Relaxed structures: SrSi2

Films of SrSi2 with (001) faces were cut to different thicknesses. Each has the bulk's composition, and bare surfaces. The in-plane lattice was held at the bulk's, and all atoms relaxed.

The (001) surface of SrSi2 (P4332), 4.9 Å film, relaxed in r2SCAN (VASP):
9
Lattice="6.5387 0 0 0 6.5387 0 0 0 16.9034" pbc="T T F"
Si 0.914 1.102 6.701
Sr 2.576 3.831 6.831
Si 5.989 2.829 7.296
Si 2.788 0.522 7.943
Sr 5.628 5.814 8.452
Si 4.382 2.116 8.96
Si 2.075 5.454 9.608
Sr 1.073 2.328 10.072
Si 3.802 3.99 10.202

The (001) surface of SrSi2 (P4332), 4.9 Å film, relaxed in PBE (GPAW):
9
Lattice="6.5659 0 0 0 6.5659 0 0 0 16.9034" pbc="T T F"
Si 0.902 1.119 6.691
Sr 2.612 3.827 6.853
Si 5.999 2.863 7.294
Si 2.818 0.518 7.902
Sr 5.646 5.845 8.452
Si 4.406 2.107 9.002
Si 2.062 5.491 9.61
Sr 1.098 2.313 10.05
Si 3.806 4.023 10.213

The (001) surface of SrSi2 (P4332), 6.6 Å film, relaxed in r2SCAN (VASP):
12
Lattice="6.5387 0 0 0 6.5387 0 0 0 18.5446" pbc="T T F"
Si 0.961 1.065 6.674
Sr 2.428 3.968 6.768
Si 6.034 2.812 7.219
Si 2.764 0.557 8.069
Sr 5.618 5.723 8.443
Si 4.372 2.222 8.814
Si 2.167 5.491 9.731
Sr 0.921 2.453 10.102
Si 3.775 3.826 10.476
Si 0.504 6.081 11.326
Sr 4.111 0.699 11.777
Si 5.578 4.335 11.871

The (001) surface of SrSi2 (P4332), 6.6 Å film, relaxed in PBE (GPAW):
12
Lattice="6.5659 0 0 0 6.5659 0 0 0 18.5446" pbc="T T F"
Si 0.948 1.065 6.661
Sr 2.445 3.962 6.785
Si 6.057 2.846 7.204
Si 2.784 0.567 8.046
Sr 5.638 5.742 8.448
Si 4.401 2.233 8.827
Si 2.164 5.516 9.718
Sr 0.928 2.459 10.097
Si 3.782 3.85 10.499
Si 0.509 6.129 11.341
Sr 4.121 0.679 11.76
Si 5.618 4.348 11.884

The (001) surface of SrSi2 (P4332), 8.2 Å film, relaxed in r2SCAN (VASP):
15
Lattice="6.5387 0 0 0 6.5387 0 0 0 20.1857" pbc="T T F"
Si 1.076 1.439 6.647
Sr 2.719 3.973 6.834
Si 5.802 2.776 7.155
Si 2.675 0.439 8.083
Sr 5.75 5.882 8.298
Si 4.315 2.044 8.896
Si 2.128 5.379 9.772
Sr 0.809 2.444 10.093
Si 3.745 3.763 10.413
Si 0.409 5.949 11.29
Sr 4.248 0.846 11.887
Si 5.343 4.31 12.103
Si 1.141 0.898 13.031
Sr 2.338 4.353 13.352
Si 6.343 2.711 13.539

The (001) surface of SrSi2 (P4332), 8.2 Å film, relaxed in PBE (GPAW):
15
Lattice="6.5659 0 0 0 6.5659 0 0 0 20.1857" pbc="T T F"
Si 1.06 1.428 6.605
Sr 2.725 3.964 6.852
Si 5.83 2.814 7.157
Si 2.69 0.447 8.049
Sr 5.776 5.912 8.28
Si 4.34 2.046 8.903
Si 2.145 5.412 9.766
Sr 0.815 2.457 10.093
Si 3.771 3.786 10.42
Si 0.405 5.982 11.283
Sr 4.27 0.852 11.906
Si 5.371 4.332 12.137
Si 1.173 0.906 13.028
Sr 2.322 4.366 13.334
Si 6.352 2.701 13.58
